Relaxed structures: Al2Se3

A uniaxial stress strained Al2Se3 along [100]. Positive strain is tensile. The atoms and the rest of the lattice relaxed, so that the only stress is the imposed one.

Al2Se3 (Pna21), -1.6% uniaxial strain along [100], relaxed in r2SCAN (VASP):
{"group": "Pna2_1", "cell": {"a": 6.459, "b": 11.088, "c": 12.171}, "sites": [["Al", "4a", 0.1492, 0.0103, 0.9993], ["Al", "4a", 0.1497, 0.3537, 0.803], ["Al", "4a", 0.1531, 0.3436, 0.1946], ["Al", "4a", 0.1703, 0.6682, 0.0062], ["Se", "4a", 0.0047, 0.8345, 0.6303], ["Se", "4a", 0.0071, 0.834, 0.1163], ["Se", "4a", 0.0332, 0.4804, 0.6337], ["Se", "4a", 0.1632, 0.3421, 0.392], ["Se", "4a", 0.1644, 0.014, 0.3886], ["Se", "4a", 0.1915, 0.6708, 0.3737]]}

Al2Se3 (Pna21), -1.6% uniaxial strain along [100], relaxed in PBEsol (VASP):
{"group": "Pna2_1", "cell": {"a": 6.381, "b": 11.149, "c": 11.988}, "sites": [["Al", "4a", 0.1567, 0.3406, 0.1937], ["Al", "4a", 0.1665, 0.0125, 0.9944], ["Al", "4a", 0.1778, 0.3493, 0.7924], ["Al", "4a", 0.1787, 0.6648, 0.0098], ["Se", "4a", 0.0045, 0.1614, 0.13], ["Se", "4a", 0.0229, 0.8317, 0.1261], ["Se", "4a", 0.0273, 0.4832, 0.633], ["Se", "4a", 0.1517, 0.0163, 0.3867], ["Se", "4a", 0.1559, 0.3378, 0.3952], ["Se", "4a", 0.1652, 0.6715, 0.3765]]}

Al2Se3 (Pna21), -0.8% uniaxial strain along [100], relaxed in r2SCAN (VASP):
{"group": "Pna2_1", "cell": {"a": 6.512, "b": 11.046, "c": 12.187}, "sites": [["Al", "4a", 0.1402, 0.3542, 0.8048], ["Al", "4a", 0.1427, 0.0096, 0.9995], ["Al", "4a", 0.1527, 0.3441, 0.1946], ["Al", "4a", 0.1669, 0.6683, 0.0057], ["Se", "4a", 0.0021, 0.834, 0.1148], ["Se", "4a", 0.0072, 0.8342, 0.6304], ["Se", "4a", 0.0356, 0.48, 0.6339], ["Se", "4a", 0.1665, 0.3428, 0.3916], ["Se", "4a", 0.1692, 0.0137, 0.3883], ["Se", "4a", 0.1984, 0.671, 0.3741]]}

Al2Se3 (Pna21), -0.8% uniaxial strain along [100], relaxed in PBEsol (VASP):
{"group": "Pna2_1", "cell": {"a": 6.433, "b": 11.109, "c": 11.978}, "sites": [["Al", "4a", 0.1569, 0.3408, 0.1943], ["Al", "4a", 0.1639, 0.0119, 0.9954], ["Al", "4a", 0.1751, 0.3495, 0.7935], ["Al", "4a", 0.178, 0.6649, 0.0102], ["Se", "4a", 0.0007, 0.1631, 0.1281], ["Se", "4a", 0.0228, 0.8323, 0.1261], ["Se", "4a", 0.0287, 0.4833, 0.6331], ["Se", "4a", 0.1524, 0.0168, 0.3864], ["Se", "4a", 0.1563, 0.338, 0.3956], ["Se", "4a", 0.1688, 0.67, 0.375]]}

Al2Se3 (Pna21), +0.8% uniaxial strain along [100], relaxed in r2SCAN (VASP):
{"group": "Pna2_1", "cell": {"a": 6.617, "b": 10.986, "c": 12.181}, "sites": [["Al", "4a", 0.1275, 0.3547, 0.8064], ["Al", "4a", 0.1343, 0.0096, 0.9983], ["Al", "4a", 0.1538, 0.3446, 0.1946], ["Al", "4a", 0.1633, 0.6683, 0.0057], ["Se", "4a", 0.0022, 0.1658, 0.6134], ["Se", "4a", 0.0093, 0.834, 0.631], ["Se", "4a", 0.0368, 0.4797, 0.6343], ["Se", "4a", 0.1705, 0.3438, 0.3917], ["Se", "4a", 0.1766, 0.013, 0.3881], ["Se", "4a", 0.2071, 0.6716, 0.3743]]}

Al2Se3 (Pna21), +0.8% uniaxial strain along [100], relaxed in PBEsol (VASP):
{"group": "Pna2_1", "cell": {"a": 6.537, "b": 11.038, "c": 11.953}, "sites": [["Al", "4a", 0.1573, 0.341, 0.1945], ["Al", "4a", 0.1584, 0.0112, 0.996], ["Al", "4a", 0.1681, 0.3497, 0.7948], ["Al", "4a", 0.1759, 0.665, 0.0104], ["Se", "4a", 0.0038, 0.8356, 0.6271], ["Se", "4a", 0.0214, 0.8327, 0.1257], ["Se", "4a", 0.0314, 0.4837, 0.6331], ["Se", "4a", 0.1556, 0.0168, 0.3863], ["Se", "4a", 0.158, 0.3385, 0.396], ["Se", "4a", 0.1746, 0.6689, 0.3738]]}

Al2Se3 (Pna21), +1.6% uniaxial strain along [100], relaxed in r2SCAN (VASP):
{"group": "Pna2_1", "cell": {"a": 6.669, "b": 10.953, "c": 12.178}, "sites": [["Al", "4a", 0.1216, 0.3551, 0.8067], ["Al", "4a", 0.1297, 0.0097, 0.9971], ["Al", "4a", 0.1552, 0.3446, 0.1948], ["Al", "4a", 0.162, 0.668, 0.0061], ["Se", "4a", 0.0032, 0.1656, 0.6128], ["Se", "4a", 0.0097, 0.8339, 0.6312], ["Se", "4a", 0.0362, 0.4798, 0.6346], ["Se", "4a", 0.1725, 0.3441, 0.3919], ["Se", "4a", 0.1802, 0.013, 0.3878], ["Se", "4a", 0.2108, 0.6723, 0.3748]]}

Al2Se3 (Pna21), +1.6% uniaxial strain along [100], relaxed in PBEsol (VASP):
{"group": "Pna2_1", "cell": {"a": 6.589, "b": 11.004, "c": 11.944}, "sites": [["Al", "4a", 0.1551, 0.0108, 0.9963], ["Al", "4a", 0.1573, 0.3411, 0.1946], ["Al", "4a", 0.1636, 0.3498, 0.7957], ["Al", "4a", 0.1747, 0.6651, 0.0104], ["Se", "4a", 0.006, 0.835, 0.6267], ["Se", "4a", 0.0202, 0.8328, 0.1254], ["Se", "4a", 0.0327, 0.4837, 0.633], ["Se", "4a", 0.1577, 0.0168, 0.3862], ["Se", "4a", 0.1592, 0.3388, 0.3961], ["Se", "4a", 0.1782, 0.6684, 0.3733]]}

Al2Se3 (Pna21), +1.6% uniaxial strain along [100], other dimensions held, relaxed in r2SCAN (VASP):
{"group": "Pna2_1", "cell": {"a": 6.669, "b": 11.015, "c": 12.188}, "sites": [["Al", "4a", 0.1223, 0.3553, 0.8077], ["Al", "4a", 0.1306, 0.0094, 0.9978], ["Al", "4a", 0.1541, 0.3446, 0.1944], ["Al", "4a", 0.1623, 0.6682, 0.0056], ["Se", "4a", 0.003, 0.1658, 0.6122], ["Se", "4a", 0.0102, 0.8336, 0.6311], ["Se", "4a", 0.0363, 0.4795, 0.6347], ["Se", "4a", 0.1719, 0.3442, 0.3916], ["Se", "4a", 0.1796, 0.0128, 0.3882], ["Se", "4a", 0.211, 0.672, 0.3744]]}

Al2Se3 (Pna21), +1.6% uniaxial strain along [100], other dimensions held, relaxed in PBEsol (VASP):
{"group": "Pna2_1", "cell": {"a": 6.589, "b": 11.073, "c": 11.961}, "sites": [["Al", "4a", 0.1563, 0.0107, 0.9966], ["Al", "4a", 0.1565, 0.3411, 0.1942], ["Al", "4a", 0.1646, 0.3502, 0.7965], ["Al", "4a", 0.1753, 0.6654, 0.0101], ["Se", "4a", 0.0058, 0.8349, 0.6269], ["Se", "4a", 0.021, 0.8327, 0.1247], ["Se", "4a", 0.0321, 0.4834, 0.6331], ["Se", "4a", 0.157, 0.0166, 0.3867], ["Se", "4a", 0.1585, 0.3389, 0.3958], ["Se", "4a", 0.1781, 0.6684, 0.373]]}
